Relaxed structures: CsGeH3

In CsGeH3, every Cs atom was replaced by Na, K or Rb. Each began in the structure of CsGeH3, and the atoms and the lattice relaxed within its symmetry.

CsGeH3 (R3m), relaxed in r2SCAN (VASP):
{"group": "R3m", "cell": {"a": 6.613, "c": 7.91}, "sites": [["Cs", "3a", 0, 0, 0.9987], ["Ge", "3a", 0, 0, 0.4876], ["H", "9b", 0.2175, 0.4349, 0.2682]]}

CsGeH3 (R3m), relaxed in HSE06 (VASP):
{"group": "R3m", "cell": {"a": 6.717, "c": 7.916}, "sites": [["Cs", "3a", 0, 0, 0.0019], ["Ge", "3a", 0, 0, 0.4875], ["H", "9b", 0.2186, 0.4372, 0.2672]]}

CsGeH3 (R3m), relaxed in LDA (SIESTA):
{"group": "R3m", "cell": {"a": 6.206, "c": 7.623}, "sites": [["Cs", "3a", 0, 0, 0.9941], ["Ge", "3a", 0, 0, 0.4816], ["H", "9b", 0.2082, 0.4164, 0.2717]]}

NaGeH3 (R3m), unstable to distortion according to a learned potential, relaxed in PBEsol (Quantum ESPRESSO):
{"group": "R3m", "cell": {"a": 6.653, "c": 5.879}, "sites": [["Ge", "3a", 0, 0, 0.4669], ["H", "9b", 0.2156, 0.4313, 0.2829], ["Na", "3a", 0, 0, 0.9754]]}

NaGeH3 (R3m), unstable to distortion according to a learned potential, relaxed in r2SCAN (VASP):
{"group": "R3m", "cell": {"a": 6.966, "c": 5.852}, "sites": [["Ge", "3a", 0, 0, 0.4681], ["H", "9b", 0.2219, 0.1109, 0.6168], ["Na", "3a", 0, 0, 0.9723]]}

NaGeH3 (R3m), unstable to distortion according to a learned potential, relaxed in HSE06 (VASP):
{"group": "R3m", "cell": {"a": 7.143, "c": 5.848}, "sites": [["Ge", "3a", 0, 0, 0.4691], ["H", "9b", 0.2176, 0.1088, 0.6159], ["Na", "3a", 0, 0, 0.9741]]}

NaGeH3 (R3m), unstable to distortion according to a learned potential, relaxed in LDA (SIESTA):
{"group": "R3m", "cell": {"a": 6.41, "c": 5.804}, "sites": [["Ge", "3a", 0, 0, 0.4648], ["H", "9b", 0.2097, 0.4194, 0.2838], ["Na", "3a", 0, 0, 0.9746]]}

KGeH3 (R3m), unstable to distortion according to a learned potential, relaxed in r2SCAN (VASP):
{"group": "R3m", "cell": {"a": 6.499, "c": 6.995}, "sites": [["Ge", "3a", 0, 0, 0.4787], ["H", "9b", 0.2149, 0.4297, 0.2732], ["K", "3a", 0, 0, 0.9926]]}

KGeH3 (R3m), unstable to distortion according to a learned potential, relaxed in HSE06 (VASP):
{"group": "R3m", "cell": {"a": 6.679, "c": 6.976}, "sites": [["Ge", "3a", 0, 0, 0.4792], ["H", "9b", 0.2175, 0.4349, 0.273], ["K", "3a", 0, 0, 0.9925]]}

KGeH3 (R3m), unstable to distortion according to a learned potential, relaxed in LDA (SIESTA):
{"group": "R3m", "cell": {"a": 6.04, "c": 6.881}, "sites": [["Ge", "3a", 0, 0, 0.4738], ["H", "9b", 0.2034, 0.4069, 0.2752], ["K", "3a", 0, 0, 0.9916]]}

RbGeH3 (R3m), unstable to distortion according to a learned potential, relaxed in PBEsol (Quantum ESPRESSO):
{"group": "R3m", "cell": {"a": 6.315, "c": 7.353}, "sites": [["Ge", "3a", 0, 0, 0.4799], ["H", "9b", 0.2107, 0.4213, 0.2716], ["Rb", "3a", 0, 0, 0.9961]]}

RbGeH3 (R3m), unstable to distortion according to a learned potential, relaxed in r2SCAN (VASP):
{"group": "R3m", "cell": {"a": 6.496, "c": 7.434}, "sites": [["Ge", "3a", 0, 0, 0.4829], ["H", "9b", 0.2151, 0.4302, 0.2705], ["Rb", "3a", 0, 0, 0.9965]]}

RbGeH3 (R3m), unstable to distortion according to a learned potential, relaxed in HSE06 (VASP):
{"group": "R3m", "cell": {"a": 6.652, "c": 7.424}, "sites": [["Ge", "3a", 0, 0, 0.4832], ["H", "9b", 0.2172, 0.4343, 0.2698], ["Rb", "3a", 0, 0, 0.9982]]}

RbGeH3 (R3m), unstable to distortion according to a learned potential, relaxed in LDA (SIESTA):
{"group": "R3m", "cell": {"a": 6.097, "c": 7.25}, "sites": [["Ge", "3a", 0, 0, 0.4776], ["H", "9b", 0.2053, 0.4105, 0.2733], ["Rb", "3a", 0, 0, 0.9933]]}

RbGeH3 (R3m), held on the lattice of CsGeH3, relaxed in PBEsol (Quantum ESPRESSO):
{"group": "R3m", "cell": {"a": 6.39, "c": 7.747}, "sites": [["Ge", "3a", 0, 0, 0.4824], ["H", "9b", 0.212, 0.424, 0.2674], ["Rb", "3a", 0, 0, 0.0063]]}

RbGeH3 (R3m), held on the lattice of CsGeH3, relaxed in r2SCAN (VASP):
{"group": "R3m", "cell": {"a": 6.614, "c": 7.905}, "sites": [["Ge", "3a", 0, 0, 0.4855], ["H", "9b", 0.217, 0.4339, 0.2656], ["Rb", "3a", 0, 0, 0.0086]]}

RbGeH3 (R3m), held on the lattice of CsGeH3, relaxed in HSE06 (VASP):
{"group": "R3m", "cell": {"a": 6.719, "c": 7.918}, "sites": [["Ge", "3a", 0, 0, 0.4851], ["H", "9b", 0.2181, 0.4363, 0.2637], ["Rb", "3a", 0, 0, 0.0148]]}

RbGeH3 (R3m), held on the lattice of CsGeH3, relaxed in LDA (SIESTA):
{"group": "R3m", "cell": {"a": 6.206, "c": 7.621}, "sites": [["Ge", "3a", 0, 0, 0.4801], ["H", "9b", 0.2074, 0.4148, 0.2694], ["Rb", "3a", 0, 0, 0.0026]]}
